Computed properties of CaAg6Pb2 (P4/mmm)

CaAg6Pb2 was modelled from SrAg6Sn2 (P4/mmm) by replacing Sr by Ca, then replacing Sn by Pb.

How was it computed?
We optimised the atoms and lattice with plane-wave r2SCAN in our DFT code, keeping the symmetry. For comparison we relaxed it with PBEsol (our DFT code).

Computing times, on virtual CPUs of a shared AMD EPYC server
Method | k-points | One run
r2SCAN (our DFT code) | 7×7×3 | 47 s on 1 CPU
r2SCAN (VASP) | 7×7×3 | not given
PBEsol (our DFT code) | 7×7×3 | 18 s on 1 CPU
r2SCAN+SOC (our DFT code) | 7×7×3 | 66 s on 2 CPUs
HSE06 (our DFT code) | 7×7×3 | 52 s on 6 CPUs
HSEsol+SOC (our DFT code) | 7×7×3 | 2 min on 16 CPUs
One run is the wall time to compute the 9-atom cell from scratch, at fixed geometry with those k-points, plus any analysis of its bands, orbitals and charges, which differs between methods.

The cell's proportions changed by 34% as it relaxed. A machine-learned potential finds that this structure, once disturbed, distorts and gains at least 16 meV per atom. r2SCAN: This metal's shear constants change too much with the k-mesh or smearing to give. The density of states is a broadened average over interpolated bands, and can be 20% or more from the value at the Fermi level itself. A review of the runs doubts the density of states, as the k-mesh, or the interpolation on it, may be too coarse.

Where are the atoms?
data_CaAg6Pb2
_symmetry_space_group_name_H-M 'P4/mmm'
_symmetry_Int_Tables_number 123
_cell_length_a 4.182
_cell_length_b 4.182
_cell_length_c 11.447
_cell_angle_alpha 90
_cell_angle_beta 90
_cell_angle_gamma 90
loop_
_atom_site_label
_atom_site_fract_x
_atom_site_fract_y
_atom_site_fract_z
Ca1 0 0 0
Ag1 0 0 0.5
Ag2 0.5 0.5 0.5
Ag3 0 0.5 0.3258
Pb1 0.5 0.5 0.1454

What does the calculation predict?
Property | Method and value
Formation energy (eV/atom) | r2SCAN gives −0.069, PBEsol gives −0.046
Volume per atom (Å³) | r2SCAN gives 22.25, PBEsol gives 21.46
Bulk modulus (GPa) | r2SCAN gives 59, PBEsol gives 64
Density of states at E_F (states/eV per atom) | r2SCAN gives 0.34, PBEsol gives 0.36

It has no band gap in r2SCAN. It has none in HSE06 or HSEsol+SOC either. With 9×9×4 k-points in place of 7×7×3, r2SCAN gives a density of states at E_F of 0.41 states/eV per atom. r2SCAN-L in the program VASP has no result, as it failed a test of convergence.

What is known of its stability?
At 0 K, PBEsol finds no imaginary vibration at the zone centre, though the machine-learned potential MACE-MPA-0 finds it unstable, with imaginary vibration in a supercell of 36 atoms (down to 36i cm⁻¹).